Relaxed structures: V4CoNi3Si4

Hydrostatic pressure was applied to V4CoNi3Si4. The atoms and the lattice relaxed at each pressure.

V4CoNi3Si4 (Pmm2), relaxed in PBEsol:
{"group": "Pmm2", "cell": {"a": 3.783, "b": 3.795, "c": 11.064}, "sites": [["Co", "1a", 0, 0, 0.0047], ["Ni", "1a", 0, 0, 0.4864], ["Ni", "1d", 0.5, 0.5, 0.2472], ["Ni", "1d", 0.5, 0.5, 0.7642], ["Si", "1b", 0, 0.5, 0.125], ["Si", "1b", 0, 0.5, 0.3716], ["Si", "1c", 0.5, 0, 0.3712], ["Si", "1c", 0.5, 0, 0.8805], ["V", "1b", 0, 0.5, 0.6125], ["V", "1b", 0, 0.5, 0.8813], ["V", "1c", 0.5, 0, 0.1206], ["V", "1c", 0.5, 0, 0.6348]]}

V4CoNi3Si4 (Pmm2), relaxed in HSE06:
{"group": "Pmm2", "cell": {"a": 3.769, "b": 3.801, "c": 11.07}, "sites": [["Co", "1a", 0, 0, 0.0062], ["Ni", "1a", 0, 0, 0.4843], ["Ni", "1d", 0.5, 0.5, 0.246], ["Ni", "1d", 0.5, 0.5, 0.7678], ["Si", "1b", 0, 0.5, 0.1256], ["Si", "1b", 0, 0.5, 0.3705], ["Si", "1c", 0.5, 0, 0.3711], ["Si", "1c", 0.5, 0, 0.8814], ["V", "1b", 0, 0.5, 0.6096], ["V", "1b", 0, 0.5, 0.8825], ["V", "1c", 0.5, 0, 0.1199], ["V", "1c", 0.5, 0, 0.6352]]}

V4CoNi3Si4 (Pmm2), at 2 GPa, relaxed in r2SCAN:
{"group": "Pmm2", "cell": {"a": 3.791, "b": 3.795, "c": 11.037}, "sites": [["Co", "1a", 0, 0, 0.0052], ["Ni", "1a", 0, 0, 0.4858], ["Ni", "1d", 0.5, 0.5, 0.247], ["Ni", "1d", 0.5, 0.5, 0.7646], ["Si", "1b", 0, 0.5, 0.1262], ["Si", "1b", 0, 0.5, 0.3706], ["Si", "1c", 0.5, 0, 0.372], ["Si", "1c", 0.5, 0, 0.8803], ["V", "1b", 0, 0.5, 0.6119], ["V", "1b", 0, 0.5, 0.8818], ["V", "1c", 0.5, 0, 0.1204], ["V", "1c", 0.5, 0, 0.6341]]}

V4CoNi3Si4 (Pmm2), at 2 GPa, relaxed in PBEsol:
{"group": "Pmm2", "cell": {"a": 3.77, "b": 3.782, "c": 11.026}, "sites": [["Co", "1a", 0, 0, 0.0047], ["Ni", "1a", 0, 0, 0.4864], ["Ni", "1d", 0.5, 0.5, 0.2473], ["Ni", "1d", 0.5, 0.5, 0.764], ["Si", "1b", 0, 0.5, 0.1251], ["Si", "1b", 0, 0.5, 0.3715], ["Si", "1c", 0.5, 0, 0.3713], ["Si", "1c", 0.5, 0, 0.8804], ["V", "1b", 0, 0.5, 0.6125], ["V", "1b", 0, 0.5, 0.8813], ["V", "1c", 0.5, 0, 0.1207], ["V", "1c", 0.5, 0, 0.6347]]}

V4CoNi3Si4 (Pmm2), at 2 GPa, relaxed in HSE06:
{"group": "Pmm2", "cell": {"a": 3.757, "b": 3.788, "c": 11.03}, "sites": [["Co", "1a", 0, 0, 0.0062], ["Ni", "1a", 0, 0, 0.4844], ["Ni", "1d", 0.5, 0.5, 0.2462], ["Ni", "1d", 0.5, 0.5, 0.7675], ["Si", "1b", 0, 0.5, 0.1257], ["Si", "1b", 0, 0.5, 0.3704], ["Si", "1c", 0.5, 0, 0.3713], ["Si", "1c", 0.5, 0, 0.8813], ["V", "1b", 0, 0.5, 0.6097], ["V", "1b", 0, 0.5, 0.8824], ["V", "1c", 0.5, 0, 0.12], ["V", "1c", 0.5, 0, 0.635]]}

V4CoNi3Si4 (Pmm2), at 4 GPa, relaxed in r2SCAN:
{"group": "Pmm2", "cell": {"a": 3.778, "b": 3.783, "c": 11.001}, "sites": [["Co", "1a", 0, 0, 0.0052], ["Ni", "1a", 0, 0, 0.4859], ["Ni", "1d", 0.5, 0.5, 0.2471], ["Ni", "1d", 0.5, 0.5, 0.7645], ["Si", "1b", 0, 0.5, 0.1263], ["Si", "1b", 0, 0.5, 0.3705], ["Si", "1c", 0.5, 0, 0.3721], ["Si", "1c", 0.5, 0, 0.8802], ["V", "1b", 0, 0.5, 0.6119], ["V", "1b", 0, 0.5, 0.8818], ["V", "1c", 0.5, 0, 0.1205], ["V", "1c", 0.5, 0, 0.634]]}

V4CoNi3Si4 (Pmm2), at 4 GPa, relaxed in PBEsol:
{"group": "Pmm2", "cell": {"a": 3.757, "b": 3.77, "c": 10.989}, "sites": [["Co", "1a", 0, 0, 0.0047], ["Ni", "1a", 0, 0, 0.4865], ["Ni", "1d", 0.5, 0.5, 0.2474], ["Ni", "1d", 0.5, 0.5, 0.7639], ["Si", "1b", 0, 0.5, 0.1252], ["Si", "1b", 0, 0.5, 0.3714], ["Si", "1c", 0.5, 0, 0.3714], ["Si", "1c", 0.5, 0, 0.8803], ["V", "1b", 0, 0.5, 0.6126], ["V", "1b", 0, 0.5, 0.8812], ["V", "1c", 0.5, 0, 0.1208], ["V", "1c", 0.5, 0, 0.6345]]}

V4CoNi3Si4 (Pmm2), at 4 GPa, relaxed in HSE06:
{"group": "Pmm2", "cell": {"a": 3.745, "b": 3.775, "c": 10.993}, "sites": [["Co", "1a", 0, 0, 0.0061], ["Ni", "1a", 0, 0, 0.4845], ["Ni", "1d", 0.5, 0.5, 0.2463], ["Ni", "1d", 0.5, 0.5, 0.7673], ["Si", "1b", 0, 0.5, 0.1257], ["Si", "1b", 0, 0.5, 0.3704], ["Si", "1c", 0.5, 0, 0.3714], ["Si", "1c", 0.5, 0, 0.8812], ["V", "1b", 0, 0.5, 0.6098], ["V", "1b", 0, 0.5, 0.8823], ["V", "1c", 0.5, 0, 0.1201], ["V", "1c", 0.5, 0, 0.6349]]}

V4CoNi3Si4 (Pmm2), at 6 GPa, relaxed in r2SCAN:
{"group": "Pmm2", "cell": {"a": 3.766, "b": 3.77, "c": 10.966}, "sites": [["Co", "1a", 0, 0, 0.0052], ["Ni", "1a", 0, 0, 0.4859], ["Ni", "1d", 0.5, 0.5, 0.2472], ["Ni", "1d", 0.5, 0.5, 0.7643], ["Si", "1b", 0, 0.5, 0.1264], ["Si", "1b", 0, 0.5, 0.3705], ["Si", "1c", 0.5, 0, 0.3722], ["Si", "1c", 0.5, 0, 0.8802], ["V", "1b", 0, 0.5, 0.612], ["V", "1b", 0, 0.5, 0.8817], ["V", "1c", 0.5, 0, 0.1206], ["V", "1c", 0.5, 0, 0.6339]]}

V4CoNi3Si4 (Pmm2), at 6 GPa, relaxed in PBEsol:
{"group": "Pmm2", "cell": {"a": 3.745, "b": 3.758, "c": 10.954}, "sites": [["Co", "1a", 0, 0, 0.0047], ["Ni", "1a", 0, 0, 0.4865], ["Ni", "1d", 0.5, 0.5, 0.2474], ["Ni", "1d", 0.5, 0.5, 0.7637], ["Si", "1b", 0, 0.5, 0.1253], ["Si", "1b", 0, 0.5, 0.3714], ["Si", "1c", 0.5, 0, 0.3715], ["Si", "1c", 0.5, 0, 0.8803], ["V", "1b", 0, 0.5, 0.6127], ["V", "1b", 0, 0.5, 0.8812], ["V", "1c", 0.5, 0, 0.1209], ["V", "1c", 0.5, 0, 0.6344]]}

V4CoNi3Si4 (Pmm2), at 6 GPa, relaxed in HSE06:
{"group": "Pmm2", "cell": {"a": 3.734, "b": 3.763, "c": 10.958}, "sites": [["Co", "1a", 0, 0, 0.0061], ["Ni", "1a", 0, 0, 0.4846], ["Ni", "1d", 0.5, 0.5, 0.2464], ["Ni", "1d", 0.5, 0.5, 0.7671], ["Si", "1b", 0, 0.5, 0.1258], ["Si", "1b", 0, 0.5, 0.3703], ["Si", "1c", 0.5, 0, 0.3715], ["Si", "1c", 0.5, 0, 0.8811], ["V", "1b", 0, 0.5, 0.6099], ["V", "1b", 0, 0.5, 0.8822], ["V", "1c", 0.5, 0, 0.1202], ["V", "1c", 0.5, 0, 0.6348]]}

V4CoNi3Si4 (Pmm2), at 8 GPa, relaxed in r2SCAN:
{"group": "Pmm2", "cell": {"a": 3.754, "b": 3.758, "c": 10.933}, "sites": [["Co", "1a", 0, 0, 0.0052], ["Ni", "1a", 0, 0, 0.4859], ["Ni", "1d", 0.5, 0.5, 0.2472], ["Ni", "1d", 0.5, 0.5, 0.7642], ["Si", "1b", 0, 0.5, 0.1265], ["Si", "1b", 0, 0.5, 0.3704], ["Si", "1c", 0.5, 0, 0.3723], ["Si", "1c", 0.5, 0, 0.8801], ["V", "1b", 0, 0.5, 0.6121], ["V", "1b", 0, 0.5, 0.8817], ["V", "1c", 0.5, 0, 0.1206], ["V", "1c", 0.5, 0, 0.6338]]}

V4CoNi3Si4 (Pmm2), at 8 GPa, relaxed in PBEsol:
{"group": "Pmm2", "cell": {"a": 3.733, "b": 3.746, "c": 10.921}, "sites": [["Co", "1a", 0, 0, 0.0047], ["Ni", "1a", 0, 0, 0.4865], ["Ni", "1d", 0.5, 0.5, 0.2475], ["Ni", "1d", 0.5, 0.5, 0.7636], ["Si", "1b", 0, 0.5, 0.1254], ["Si", "1b", 0, 0.5, 0.3713], ["Si", "1c", 0.5, 0, 0.3716], ["Si", "1c", 0.5, 0, 0.8802], ["V", "1b", 0, 0.5, 0.6128], ["V", "1b", 0, 0.5, 0.8811], ["V", "1c", 0.5, 0, 0.121], ["V", "1c", 0.5, 0, 0.6343]]}

V4CoNi3Si4 (Pmm2), at 8 GPa, relaxed in HSE06:
{"group": "Pmm2", "cell": {"a": 3.723, "b": 3.752, "c": 10.925}, "sites": [["Co", "1a", 0, 0, 0.0061], ["Ni", "1a", 0, 0, 0.4846], ["Ni", "1d", 0.5, 0.5, 0.2465], ["Ni", "1d", 0.5, 0.5, 0.7669], ["Si", "1b", 0, 0.5, 0.1259], ["Si", "1b", 0, 0.5, 0.3703], ["Si", "1c", 0.5, 0, 0.3717], ["Si", "1c", 0.5, 0, 0.881], ["V", "1b", 0, 0.5, 0.6099], ["V", "1b", 0, 0.5, 0.8821], ["V", "1c", 0.5, 0, 0.1203], ["V", "1c", 0.5, 0, 0.6348]]}
